Relaxed structures: ScGeSbTe4

In ScGeSbTe4, every Te atom was replaced by S or Se. Each began in the structure of ScGeSbTe4, and the atoms and the lattice relaxed within its symmetry.

ScGeSbSe4 (R3m), relaxed in rVV10:
{"group": "R3m", "cell": {"a": 3.978, "c": 39.72}, "sites": [["Ge", "3a", 0, 0, 0.4321], ["Sb", "3a", 0, 0, 0.572], ["Sc", "3a", 0, 0, 0.001], ["Se", "3a", 0, 0, 0.133], ["Se", "3a", 0, 0, 0.2932], ["Se", "3a", 0, 0, 0.7031], ["Se", "3a", 0, 0, 0.8655]]}
